Computed properties of Ag2PbTiO4 (I-4m2)

Ag2PbTiO4 was modelled from Li2PbHfO4 (I-4m2; itself made from LiScO2 by substitution) by replacing Hf by Ti, then replacing Li by Ag.

The geometry is from PBE (VASP, 520 eV cutoff) under symmetry constraints. Values from the machine-learned potential MACE-MPA-0 follow a separate relaxation.

Computing times, on virtual CPUs of a shared server
Method | k-points | One run
PBE (VASP) | 9×9×9 | 3.7 min on 4 CPUs
r2SCAN (VASP) | 9×9×9 | 7.8 min on 4 CPUs
MACE-MPA-0 | n/a | under 1 s on 1 CPU
One run is the wall time to compute the 8-atom cell from scratch, at fixed geometry with those k-points, plus any analysis of its bands, orbitals and charges, which differs between methods.

A machine-learned potential finds that this structure, once disturbed, distorts and gains at least 204 meV per atom. The density of states is a broadened average over interpolated bands, and can be 20% or more from the value at the Fermi level itself. PBE often misses the gap of magnetic compounds like this one. The spins were started parallel, and another order may lie lower.

Property | PBE | MACE-MPA-0
Formation energy (eV/atom) | −1.194 | −1.361
Spin moment per atom (μB) | 0.02 | n/a
Volume per atom (Å³) | 14.36 | 14.31
Density of states at E_F (states/eV per atom) | 0.24 | n/a

It has no band gap in PBE.

At 0 K, MACE-MPA-0 finds it unstable, with imaginary vibration at the zone centre (down to 302i cm⁻¹).

The crystal is tetragonal (I-4m2). Its primitive cell in POSCAR format:
Ag2PbTiO4
1.0
0 -4.482 0
-4.482 0 0
2.241 -2.241 -5.7176
Ag O Ti Pb
2 4 1 1
Direct
0 0 0
0.75 0.75 0.5
0.26 0.74 0.4801
0.0844 0.4156 0.8312
0.74 0.26 0.5199
0.4156 0.0844 0.1688
0.25 0.25 0.5
0.5 0.5 0